LiSrZrAu (F-43m)

LiSrZrAu was derived from LiMgZrAu (F-43m) by replacing Mg by Sr.

How was it computed?
We optimised the atoms and lattice with plane-wave r2SCAN in VASP, keeping the symmetry. We then ran WC+SOC (GPAW) on the result. For comparison we relaxed it with PBEsol (Quantum ESPRESSO) and the machine-learned potential PET-MAD-S 1.6.

Computing times, on virtual CPUs of a shared Intel Xeon server
Method | k-points | One run
r2SCAN (VASP) | 9×9×9 | not given
PBEsol (Quantum ESPRESSO) | 9×9×9 | not given
WC+SOC (GPAW) | 9×9×9 | 60 s on 2 CPUs
MS2 (GPAW) | 9×9×9 | 2.1 min on 2 CPUs
SCAN+rVV10 (VASP) | 9×9×9 | not given
HSE06 (VASP) | 5×5×5 | not given
PET-MAD-S 1.6 | n/a | under 1 s on 1 CPU
One run is the wall time to compute the 4-atom cell from scratch, at fixed geometry with those k-points, plus any analysis of its bands, orbitals and charges, which differs between methods.

A machine-learned potential finds that this structure, once disturbed, distorts and gains at least 156 meV per atom. The Fermi velocity is from interpolated bands, which at times puts it 10 to 20% too low. The density of states is a broadened average over interpolated bands, and can be 20% or more from the value at the Fermi level itself.

Where are the atoms?
The crystal is cubic (F-43m). Its primitive cell in POSCAR format:
LiSrZrAu
1.0
0 3.6127 3.6127
3.6127 0 3.6127
3.6127 3.6127 0
Li Sr Zr Au
1 1 1 1
Direct
0 0 0
0.75 0.75 0.75
0.25 0.25 0.25
0.5 0.5 0.5

What is known of its stability?
At 0 K, PBEsol finds it unstable against strain.

What does the calculation predict?
Property | r2SCAN | PBEsol | WC+SOC | PET-MAD-S 1.6
Formation energy (eV/atom) | 0.010 | 0.037 | n/a | −0.052
Volume per atom (Å³) | 23.58 | 22.76 | n/a | 22.84
Density of states at E_F (states/eV per atom) | 0.77 | 1.10 | 1.07 | n/a
Highest phonon at Γ (cm⁻¹) | n/a | 289 | n/a | 297
Mean Fermi velocity (10⁵ m/s) | 2.7 | 2.1 | 1.8 | n/a

It has no band gap in r2SCAN, and the states at the Fermi level are mainly Zr d.